Crystal record: V2CoIn (Immm)

V2CoIn was built from V2CoGa (Immm) by replacing Ga by In.

We optimised the atoms and lattice with plane-wave r2SCAN in VASP, keeping the symmetry. We then ran RPA@r2SCAN (VASP) on the result. For comparison we relaxed it with PBEsol (VASP) and the machine-learned potential PET-OMat-S.

Computing times, on virtual CPUs of a shared Intel Xeon server
Method | k-points | One run
r2SCAN (VASP) | 14×14×14 | not given
r2SCAN (GPAW) | 14×14×14 | 8.5 min on 8 CPUs
PBEsol (VASP) | 14×14×14 | not given
MS-PBEl (VASP) | 14×14×14 | not given
RPA@r2SCAN (VASP) | n/a | not given
PET-OMat-S | n/a | under 1 s on 1 CPU
One run is the wall time to compute the 4-atom cell from scratch, at fixed geometry with those k-points, plus any analysis of its bands, orbitals and charges, which differs between methods. The RPA's time for a cell covers about twenty starts of its program, on the primitive cell and several k-meshes, which count as one run.

The properties listed below are for a state with no moment on Co. The RPA's numerical error is about 5 meV per atom in a crystal with a clear gap and 15 in one without, or at times three times that, so it doesn't resolve smaller differences. Its formation energies count from magnetic elements whose own energies can be 0.1 to 0.2 eV per atom off. The Fermi velocity is from interpolated bands, which at times puts it 10 to 20% too low. The density of states is a broadened average over interpolated bands, and can be 20% or more from the value at the Fermi level itself.

Property | r2SCAN | PBEsol | RPA@r2SCAN | PET-OMat-S
Formation energy (eV/atom) | 0.102 | 0.050 | 0.041 | 0.082
Volume per atom (Å³) | 13.98 | 13.68 | n/a | 14.29
Bulk modulus (GPa) | n/a | n/a | n/a | 150
Density of states at E_F (states/eV per atom) | 1.02 | 1.05 | n/a | n/a
Mean Fermi velocity (10⁵ m/s) | 2.3 | 2.2 | n/a | n/a

It has no band gap in r2SCAN, and the states at the Fermi level are mainly V d and Co d.

At 0 K, PET-OMat-S finds no imaginary vibration in a supercell of 64 atoms. In r2SCAN it is unstable against its elements.

The crystal is orthorhombic (Immm). Its primitive cell in extended XYZ format, in Å:
4
Lattice="0 0 3.101 0 4.1369 0 -4.3598 -2.0684 -1.5505" pbc="T T T"
V -2.319 2.068 1.55
V -2.041 0 0
Co 0 0 1.55
In 0 2.068 0